Relaxed structures: Ag

In pure Ag, one Ag atom in 36 (site 1 of 2) was replaced by Na, Zr or Ru. All runs used one cell of 36 atoms, in which the atoms and the lattice relaxed.

Na substituting for Ag (site 1 of 2) in Ag (P63/mmc), 1 in 36, relaxed in PBEsol:
{"group": "P-3m1", "cell": {"a": 8.641, "c": 9.342}, "sites": [["Ag", "1b", 0, 0, 0.5], ["Ag", "2d", "1/3", "2/3", 0.5011], ["Ag", "2d", "1/3", "2/3", 0.9998], ["Ag", "6g", 0, 0.3351, 0], ["Ag", "6h", 0, 0.3347, 0.5], ["Ag", "6i", 0.1115, 0.5558, 0.25], ["Ag", "6i", 0.1123, 0.2247, 0.2531], ["Ag", "6i", 0.2216, 0.4432, 0.7504], ["Na", "1a", 0, 0, 0]]}

Na substituting for Ag (site 1 of 2) in Ag (P63/mmc), 1 in 36, relaxed in r2SCAN:
{"group": "P-3m1", "cell": {"a": 8.75, "c": 9.454}, "sites": [["Ag", "1b", 0, 0, 0.5], ["Ag", "2d", "1/3", "2/3", 0.5014], ["Ag", "2d", "1/3", "2/3", 0.9999], ["Ag", "6g", 0, 0.335, 0], ["Ag", "6h", 0, 0.3348, 0.5], ["Ag", "6i", 0.1115, 0.5558, 0.2501], ["Ag", "6i", 0.1123, 0.2246, 0.2531], ["Ag", "6i", 0.2215, 0.443, 0.7507], ["Na", "1a", 0, 0, 0]]}

Zr substituting for Ag (site 1 of 2) in Ag (P63/mmc), 1 in 36, relaxed in PBEsol:
{"group": "P-3m1", "cell": {"a": 8.633, "c": 9.377}, "sites": [["Ag", "1b", 0, 0, 0.5], ["Ag", "2d", "1/3", "2/3", 0.5003], ["Ag", "2d", "1/3", "2/3", 0.9998], ["Ag", "6g", 0, 0.3343, 0], ["Ag", "6h", 0, 0.3345, 0.5], ["Ag", "6i", 0.112, 0.224, 0.2518], ["Ag", "6i", 0.112, 0.556, 0.2501], ["Ag", "6i", 0.2222, 0.4445, 0.7497], ["Zr", "1a", 0, 0, 0]]}

Zr substituting for Ag (site 1 of 2) in Ag (P63/mmc), 1 in 36, relaxed in r2SCAN:
{"group": "P-3m1", "cell": {"a": 8.743, "c": 9.485}, "sites": [["Ag", "1b", 0, 0, 0.5], ["Ag", "2d", "1/3", "2/3", 0.5008], ["Ag", "2d", "1/3", "2/3", 0], ["Ag", "6g", 0, 0.3345, 0], ["Ag", "6h", 0, 0.3344, 0.5], ["Ag", "6i", 0.112, 0.224, 0.2517], ["Ag", "6i", 0.1123, 0.5561, 0.2506], ["Ag", "6i", 0.2222, 0.4445, 0.75], ["Zr", "1a", 0, 0, 0]]}

Ru substituting for Ag (site 1 of 2) in Ag (P63/mmc), 1 in 36, spin-polarized, relaxed in PBEsol:
{"group": "P-3m1", "cell": {"a": 8.6, "c": 9.321}, "sites": [["Ag", "1b", 0, 0, 0.5], ["Ag", "2d", "1/3", "2/3", 0.4988], ["Ag", "2d", "1/3", "2/3", 0.9998], ["Ag", "6g", 0, 0.3305, 0], ["Ag", "6h", 0, 0.3334, 0.5], ["Ag", "6i", 0.1099, 0.2198, 0.2477], ["Ag", "6i", 0.1109, 0.5554, 0.2491], ["Ag", "6i", 0.2226, 0.4452, 0.7495], ["Ru", "1a", 0, 0, 0]]}

Ru substituting for Ag (site 1 of 2) in Ag (P63/mmc), 1 in 36, spin-polarized, relaxed in r2SCAN (doubtful):
{"group": "P-3m1", "cell": {"a": 8.717, "c": 9.442}, "sites": [["Ag", "1b", 0, 0, 0.5], ["Ag", "2d", "1/3", "2/3", 0.4994], ["Ag", "2d", "1/3", "2/3", 0.9998], ["Ag", "6g", 0, 0.3315, 0], ["Ag", "6h", 0, 0.3332, 0.5], ["Ag", "6i", 0.1103, 0.2206, 0.2484], ["Ag", "6i", 0.1111, 0.5556, 0.2499], ["Ag", "6i", 0.2225, 0.4451, 0.7496], ["Ru", "1a", 0, 0, 0]]}
